Relaxed structures: Sn2CGe

In Sn2CGe, one Ge atom in 9 was replaced by Sb or Bi. All runs used one cell of 36 atoms, in which the atoms and the lattice relaxed.

Sb substituting for Ge in Sn2CGe (P3m1), 1 in 9, relaxed in PBE (GPAW):
{"group": "R3m", "cell": {"a": 11.901, "c": 20.24}, "sites": [["C", "9b", 0.2211, 0.4422, 0.6093], ["C", "9b", 0.2216, 0.4433, 0.946], ["C", "9b", 0.222, 0.111, 0.6123], ["Ge", "3a", 0, 0, 0.4416], ["Ge", "3a", 0, 0, 0.7761], ["Ge", "18c", 0.0035, 0.335, 0.1078], ["Sb", "3a", 0, 0, 0.1063], ["Sn", "3a", 0, 0, 0.3078], ["Sn", "3a", 0, 0, 0.6427], ["Sn", "3a", 0, 0, 0.9642], ["Sn", "9b", 0.2154, 0.4307, 0.8369], ["Sn", "9b", 0.2206, 0.1103, 0.5022], ["Sn", "9b", 0.2209, 0.4417, 0.4989], ["Sn", "18c", 0.0001, 0.3346, 0.3079]]}

Bi substituting for Ge in Sn2CGe (P3m1), 1 in 9, relaxed in PBE (GPAW):
{"group": "R3m", "cell": {"a": 11.903, "c": 20.334}, "sites": [["Bi", "3a", 0, 0, 0.1039], ["C", "9b", 0.2206, 0.4411, 0.6081], ["C", "9b", 0.2211, 0.4422, 0.9471], ["C", "9b", 0.2222, 0.4444, 0.2792], ["Ge", "3a", 0, 0, 0.442], ["Ge", "3a", 0, 0, 0.7763], ["Ge", "18c", 0.0041, 0.3341, 0.1077], ["Sn", "3a", 0, 0, 0.3083], ["Sn", "3a", 0, 0, 0.643], ["Sn", "3a", 0, 0, 0.9595], ["Sn", "9b", 0.2138, 0.4276, 0.8388], ["Sn", "9b", 0.2202, 0.4403, 0.4981], ["Sn", "9b", 0.2204, 0.1102, 0.5028], ["Sn", "18c", 0.0019, 0.3335, 0.6413]]}
